Relaxed structures: RuIrGeSi

In RuIrGeSi, every Ru atom was replaced by Ti, Mo or Pd. Each began in the structure of RuIrGeSi, and the atoms and the lattice relaxed within its symmetry.

RuIrGeSi (Cmmm), relaxed in PBEsol (our DFT code):
{"group": "Cmmm", "cell": {"a": 5.791, "b": 12.715, "c": 2.911}, "sites": [["Ge", "4h", 0.2471, 0, 0.5], ["Ir", "4i", 0, 0.3603, 0], ["Ru", "4i", 0, 0.1323, 0], ["Si", "4f", 0.25, 0.25, 0.5]]}

RuIrGeSi (Cmmm), relaxed in optPBE-vdW (VASP):
{"group": "Cmmm", "cell": {"a": 5.881, "b": 12.909, "c": 2.966}, "sites": [["Ge", "4h", 0.2482, 0, 0.5], ["Ir", "4i", 0, 0.3578, 0], ["Ru", "4i", 0, 0.1316, 0], ["Si", "4f", 0.25, 0.25, 0.5]]}

RuIrGeSi (Cmmm), relaxed in HSE06 (our DFT code):
{"group": "Cmmm", "cell": {"a": 5.783, "b": 12.702, "c": 2.908}, "sites": [["Ge", "4h", 0.249, 0.5, 0.5], ["Ir", "4i", 0, 0.3563, 0], ["Ru", "4i", 0, 0.1292, 0], ["Si", "4f", 0.25, 0.25, 0.5]]}

TiIrGeSi (Cmmm), unstable to distortion according to a learned potential, relaxed in PBEsol (our DFT code):
{"group": "Cmmm", "cell": {"a": 6.219, "b": 12.682, "c": 2.887}, "sites": [["Ge", "4h", 0.2263, 0.5, 0.5], ["Ir", "4i", 0, 0.3603, 0], ["Si", "4f", 0.25, 0.25, 0.5], ["Ti", "4i", 0, 0.1273, 0]]}

TiIrGeSi (Cmmm), unstable to distortion according to a learned potential, relaxed in optPBE-vdW (VASP):
{"group": "Cmmm", "cell": {"a": 6.299, "b": 12.938, "c": 2.936}, "sites": [["Ge", "4h", 0.2276, 0.5, 0.5], ["Ir", "4i", 0, 0.36, 0], ["Si", "4f", 0.25, 0.25, 0.5], ["Ti", "4i", 0, 0.1294, 0]]}

TiIrGeSi (Cmmm), unstable to distortion according to a learned potential, relaxed in HSE06 (our DFT code) (doubtful: it relaxed to a cell whose proportions differ from the given one's by over 8%):
{"group": "Cmmm", "cell": {"a": 6.572, "b": 12.156, "c": 2.868}, "sites": [["Ge", "4h", 0.2189, 0.5, 0.5], ["Ir", "4i", 0, 0.3583, 0], ["Si", "4f", 0.25, 0.25, 0.5], ["Ti", "4i", 0, 0.1247, 0]]}

MoIrGeSi (Cmmm), relaxed in PBEsol (our DFT code):
{"group": "Cmmm", "cell": {"a": 6.011, "b": 12.259, "c": 2.999}, "sites": [["Ge", "4h", 0.2405, 0, 0.5], ["Ir", "4i", 0, 0.3732, 0], ["Mo", "4i", 0, 0.1329, 0], ["Si", "4f", 0.25, 0.25, 0.5]]}

MoIrGeSi (Cmmm), relaxed in optPBE-vdW (VASP):
{"group": "Cmmm", "cell": {"a": 6.098, "b": 12.462, "c": 3.049}, "sites": [["Ge", "4h", 0.2395, 0, 0.5], ["Ir", "4i", 0, 0.3728, 0], ["Mo", "4i", 0, 0.134, 0], ["Si", "4f", 0.25, 0.25, 0.5]]}

MoIrGeSi (Cmmm), relaxed in HSE06 (our DFT code):
{"group": "Cmmm", "cell": {"a": 6.036, "b": 12.22, "c": 2.989}, "sites": [["Ge", "4h", 0.2381, 0, 0.5], ["Ir", "4i", 0, 0.3751, 0], ["Mo", "4i", 0, 0.1335, 0], ["Si", "4f", 0.25, 0.25, 0.5]]}

PdIrGeSi (Cmmm), unstable to distortion according to a learned potential, relaxed in PBEsol (our DFT code):
{"group": "Cmmm", "cell": {"a": 5.959, "b": 13.516, "c": 2.872}, "sites": [["Ge", "4h", 0.2382, 0.5, 0.5], ["Ir", "4i", 0, 0.3452, 0], ["Pd", "4i", 0, 0.1342, 0], ["Si", "4f", 0.25, 0.25, 0.5]]}

PdIrGeSi (Cmmm), unstable to distortion according to a learned potential, relaxed in optPBE-vdW (VASP):
{"group": "Cmmm", "cell": {"a": 6.025, "b": 14.07, "c": 2.917}, "sites": [["Ge", "4h", 0.2361, 0.5, 0.5], ["Ir", "4i", 0, 0.3401, 0], ["Pd", "4i", 0, 0.1338, 0], ["Si", "4f", 0.25, 0.25, 0.5]]}

PdIrGeSi (Cmmm), unstable to distortion according to a learned potential, relaxed in HSE06 (our DFT code):
{"group": "Cmmm", "cell": {"a": 5.959, "b": 13.773, "c": 2.86}, "sites": [["Ge", "4h", 0.2358, 0.5, 0.5], ["Ir", "4i", 0, 0.3406, 0], ["Pd", "4i", 0, 0.1332, 0], ["Si", "4f", 0.25, 0.25, 0.5]]}

TiIrGeSi (Cmmm), held on the lattice of RuIrGeSi, relaxed in r2SCAN (our DFT code):
{"group": "Cmmm", "cell": {"a": 5.792, "b": 12.788, "c": 2.919}, "sites": [["Ge", "4h", 0.2231, 0.5, 0.5], ["Ir", "4i", 0, 0.3528, 0], ["Si", "4f", 0.25, 0.25, 0.5], ["Ti", "4i", 0, 0.1224, 0]]}

TiIrGeSi (Cmmm), held on the lattice of RuIrGeSi, relaxed in PBEsol (our DFT code):
{"group": "Cmmm", "cell": {"a": 5.791, "b": 12.716, "c": 2.911}, "sites": [["Ge", "4h", 0.2329, 0.5, 0.5], ["Ir", "4i", 0, 0.3595, 0], ["Si", "4f", 0.25, 0.25, 0.5], ["Ti", "4i", 0, 0.1269, 0]]}

TiIrGeSi (Cmmm), held on the lattice of RuIrGeSi, relaxed in optPBE-vdW (VASP):
{"group": "Cmmm", "cell": {"a": 5.881, "b": 12.902, "c": 2.967}, "sites": [["Ge", "4h", 0.2331, 0.5, 0.5], ["Ir", "4i", 0, 0.3585, 0], ["Si", "4f", 0.25, 0.25, 0.5], ["Ti", "4i", 0, 0.128, 0]]}

TiIrGeSi (Cmmm), held on the lattice of RuIrGeSi, relaxed in HSE06 (our DFT code):
{"group": "Cmmm", "cell": {"a": 5.783, "b": 12.705, "c": 2.907}, "sites": [["Ge", "4h", 0.213, 0.5, 0.5], ["Ir", "4i", 0, 0.345, 0], ["Si", "4f", 0.25, 0.25, 0.5], ["Ti", "4i", 0, 0.115, 0]]}
